Relaxed structures: LaRhSi

In LaRhSi, one Si atom in 8 was replaced by Ga, Ge or Sn. All runs used one cell of 24 atoms, in which the atoms and the lattice relaxed.

LaRhSi (P213), relaxed in r2SCAN:
{"group": "P2_13", "cell": {"a": 6.392}, "sites": [["La", "4a", 0.1118, 0.1118, 0.1118], ["Rh", "4a", 0.1719, 0.3281, 0.6719], ["Si", "4a", 0.0904, 0.5904, 0.9096]]}

LaRhSi (P213), relaxed in PBEsol:
{"group": "P2_13", "cell": {"a": 6.335}, "sites": [["La", "4a", 0.1124, 0.1124, 0.1124], ["Rh", "4a", 0.1735, 0.3265, 0.6735], ["Si", "4a", 0.0892, 0.5892, 0.9108]]}

Ga substituting for Si in LaRhSi (P213), 1 in 8, relaxed in r2SCAN:
{"group": "R3", "cell": {"a": 9.05, "c": 22.294}, "sites": [["Ga", "3a", 0, 0, 0.7964], ["La", "3a", 0, 0, 0.4437], ["La", "3a", 0, 0, 0.9483], ["La", "9b", 0.0931, 0.4043, 0.3511], ["La", "9b", 0.0934, 0.405, 0.8511], ["Rh", "3a", 0, 0, 0.0853], ["Rh", "3a", 0, 0, 0.5878], ["Rh", "9b", 0.1065, 0.7354, 0.4717], ["Rh", "9b", 0.1145, 0.7287, 0.9712], ["Si", "3a", 0, 0, 0.2944], ["Si", "9b", 0.045, 0.773, 0.0673], ["Si", "9b", 0.0454, 0.7736, 0.5691]]}

Ga substituting for Si in LaRhSi (P213), 1 in 8, relaxed in PBEsol:
{"group": "R3", "cell": {"a": 8.965, "c": 22.104}, "sites": [["Ga", "3a", 0, 0, 0.2037], ["La", "3a", 0, 0, 0.0516], ["La", "3a", 0, 0, 0.5572], ["La", "9b", 0.0201, 0.2607, 0.8155], ["La", "9b", 0.0218, 0.2623, 0.3155], ["Rh", "3a", 0, 0, 0.4116], ["Rh", "3a", 0, 0, 0.9138], ["Rh", "9b", 0.0363, 0.5946, 0.8619], ["Rh", "9b", 0.0515, 0.6026, 0.3624], ["Si", "3a", 0, 0, 0.7065], ["Si", "9b", 0.1065, 0.7125, 0.5992], ["Si", "9b", 0.1078, 0.7141, 0.0973]]}

Ge substituting for Si in LaRhSi (P213), 1 in 8, relaxed in r2SCAN:
{"group": "R3", "cell": {"a": 9.06, "c": 22.162}, "sites": [["Ge", "3a", 0, 0, 0.2058], ["La", "3a", 0, 0, 0.0555], ["La", "3a", 0, 0, 0.5568], ["La", "9b", 0.0171, 0.2588, 0.8147], ["La", "9b", 0.0174, 0.2584, 0.3149], ["Rh", "3a", 0, 0, 0.4123], ["Rh", "3a", 0, 0, 0.9142], ["Rh", "9b", 0.0427, 0.6019, 0.8617], ["Rh", "9b", 0.052, 0.6034, 0.3622], ["Si", "3a", 0, 0, 0.7054], ["Si", "9b", 0.1066, 0.7111, 0.0978], ["Si", "9b", 0.1089, 0.715, 0.5988]]}

Ge substituting for Si in LaRhSi (P213), 1 in 8, relaxed in PBEsol:
{"group": "R3", "cell": {"a": 8.976, "c": 21.98}, "sites": [["Ge", "3a", 0, 0, 0.2063], ["La", "3a", 0, 0, 0.0556], ["La", "3a", 0, 0, 0.5572], ["La", "9b", 0.0162, 0.2584, 0.8146], ["La", "9b", 0.017, 0.2583, 0.3148], ["Rh", "3a", 0, 0, 0.4115], ["Rh", "3a", 0, 0, 0.9133], ["Rh", "9b", 0.0418, 0.5996, 0.8619], ["Rh", "9b", 0.051, 0.6013, 0.3624], ["Si", "3a", 0, 0, 0.706], ["Si", "9b", 0.1074, 0.7129, 0.0976], ["Si", "9b", 0.1094, 0.7163, 0.5986]]}

Sn substituting for Si in LaRhSi (P213), 1 in 8, relaxed in r2SCAN:
{"group": "R3", "cell": {"a": 9.095, "c": 22.427}, "sites": [["La", "3a", 0, 0, 0.0508], ["La", "3a", 0, 0, 0.5595], ["La", "9b", 0.0156, 0.2582, 0.8151], ["La", "9b", 0.0212, 0.2618, 0.3173], ["Rh", "3a", 0, 0, 0.4112], ["Rh", "3a", 0, 0, 0.9149], ["Rh", "9b", 0.0233, 0.5956, 0.8606], ["Rh", "9b", 0.0522, 0.6036, 0.3618], ["Si", "3a", 0, 0, 0.7065], ["Si", "9b", 0.106, 0.7086, 0.0964], ["Si", "9b", 0.1107, 0.7159, 0.5996], ["Sn", "3a", 0, 0, 0.2048]]}

Sn substituting for Si in LaRhSi (P213), 1 in 8, relaxed in PBEsol:
{"group": "R3", "cell": {"a": 8.999, "c": 22.28}, "sites": [["La", "3a", 0, 0, 0.4389], ["La", "3a", 0, 0, 0.9495], ["La", "9b", 0.0896, 0.4092, 0.8516], ["La", "9b", 0.0926, 0.4046, 0.3494], ["Rh", "3a", 0, 0, 0.0862], ["Rh", "3a", 0, 0, 0.5891], ["Rh", "9b", 0.0963, 0.7417, 0.4726], ["Rh", "9b", 0.1164, 0.7321, 0.9714], ["Si", "3a", 0, 0, 0.2923], ["Si", "9b", 0.0448, 0.7736, 0.5708], ["Si", "9b", 0.0496, 0.7771, 0.0672], ["Sn", "3a", 0, 0, 0.7952]]}
